Relaxed structures: GaAlB2N4

In GaAlB2N4, one Ga atom in 4 was replaced by Mg or In. All runs used one cell of 32 atoms, in which the atoms and the lattice relaxed.

Mg substituting for Ga in GaAlB2N4 (Cm), 1 in 4, relaxed in PBEsol (VASP):
32
Lattice="0 5.6204 0 2.4524 -2.8102 -4.4258 -8.2659 -2.8102 -4.3483" pbc="T T T"
N -4.579 -4.191 -7.429
N -4.579 -1.429 -7.429
Ga -4.508 -2.81 -6.191
Mg -4.531 0 -6.154
B -2.033 -1.385 -5.85
B -2.033 1.385 -5.85
B -7.395 -2.81 -5.809
B -7.375 0 -5.763
N -2.763 -2.81 -5.449
N -2.71 0 -5.444
N -5.979 -2.81 -4.919
N -0.588 -1.41 -4.935
N -6.021 0 -4.869
N -0.588 1.41 -4.935
B -0.479 0 -3.977
B -0.478 2.81 -3.975
B -5.868 -1.372 -3.942
B -5.868 1.372 -3.942
Al 1.983 -1.409 -3.708
Al -3.367 0 -3.688
Al 1.983 1.409 -3.708
Al -3.385 2.81 -3.679
N -4.424 -1.399 -3.099
N 0.929 0 -3.13
N -4.424 1.399 -3.099
N 0.931 2.81 -3.121
N -1.66 0 -3.016
N -1.669 2.81 -3.017
Ga -1.603 1.405 -1.805
Ga -1.603 4.215 -1.805
N 0.131 1.398 -1.063
N 0.131 4.223 -1.063

In substituting for Ga in GaAlB2N4 (Cm), 1 in 4, relaxed in PBEsol (VASP):
32
Lattice="0 5.6851 0 2.4438 -2.8425 -4.4428 -8.3139 -2.8425 -4.4074" pbc="T T T"
N -4.651 -4.199 -7.525
N -4.651 -1.486 -7.525
Ga -4.54 -2.843 -6.264
In -4.541 0 -6.192
B -7.452 -2.843 -5.881
B -2.016 -1.425 -5.866
B -2.016 1.425 -5.866
B -7.469 0 -5.85
N -2.792 -2.843 -5.492
N -2.661 0 -5.44
N -6.025 -2.843 -4.984
N -0.608 -1.438 -4.964
N -0.608 1.438 -4.964
N -6.113 0 -4.901
B -5.921 -1.389 -4.003
B -0.494 0 -3.985
B -5.921 1.389 -4.003
B -0.498 2.843 -3.998
Al 1.952 -1.417 -3.739
Al -3.364 0 -3.677
Al 1.952 1.417 -3.739
Al -3.413 2.843 -3.712
N 0.91 0 -3.154
N -4.453 -1.413 -3.148
N -4.453 1.413 -3.148
N 0.924 2.843 -3.135
N -1.667 0 -3.014
N -1.695 2.843 -3.039
Ga -1.61 1.427 -1.832
Ga -1.61 4.258 -1.832
N 0.114 1.417 -1.077
N 0.114 4.269 -1.077
